Computed properties of TaTi3Cu3 (P6mm)

This crystal was built from Ta4Cu3 (P6/mmm) by replacing 75% of the Ta by Ti in an ordered pattern.

How was it computed?
The DFT code relaxed the cell in r2SCAN, with the DFT code's soft PAW datasets, plane waves to 500 eV, Gaussian smearing of 0.1 eV. A copy was also relaxed with PBEsol and the machine-learned potential PET-OMAD-S.

Computing times, on virtual CPUs of a shared AMD EPYC server
Method | k-points | One run
r2SCAN | 9×9×8 | 65 s on 1 CPU
PBEsol | 9×9×8 | 48 s on 1 CPU
r2SCAN+SOC | 9×9×8 | 2.6 min on 1 CPU
PET-OMAD-S | n/a | under 1 s on 1 CPU
One run is the wall time to compute the 7-atom cell from scratch, at fixed geometry with those k-points, plus any analysis of its bands, orbitals and charges, which differs between methods.

The density of states is a broadened average over interpolated bands, and can be 20% or more from the value at the Fermi level itself.

Where are the atoms?
The crystal is hexagonal (P6mm). Its primitive cell in extended XYZ format, in Å:
7
Lattice="4.8979 0 0 -2.4489 4.2417 0 0 0 4.9386" pbc="T T T"
Cu 2.449 0 2.466
Cu 1.224 2.121 2.466
Cu -1.224 2.121 2.466
Ti 0 2.828 0.009
Ti 2.449 1.414 0.009
Ti 0 0 1.184
Ta 0 0 3.746

What is known of its stability?
At 0 K, PBEsol finds no imaginary vibration at the zone centre. Its r2SCAN energy of mixing from Ta4Cu3 and Ti4Cu3 in the P6/mmm structure is +12 meV/atom.

What does the calculation predict?
Property | Method and value
Formation energy (eV/atom) | r2SCAN gives −0.035, PBEsol gives −0.047, PET-OMAD-S gives −0.066
Volume per atom (Å³) | r2SCAN gives 14.66, PBEsol gives 14.35, PET-OMAD-S gives 14.30
Bulk modulus (GPa) | r2SCAN gives 151, PBEsol gives 155, PET-OMAD-S gives 138
Density of states within 0.4 eV of E_F (states/eV per atom) | r2SCAN gives 1.13, PBEsol gives 1.18
Shear modulus (GPa) | r2SCAN gives 59, PBEsol gives 61, PET-OMAD-S gives 63

It has no band gap in r2SCAN. The force field EAM disagrees on the shear modulus, giving 33 GPa.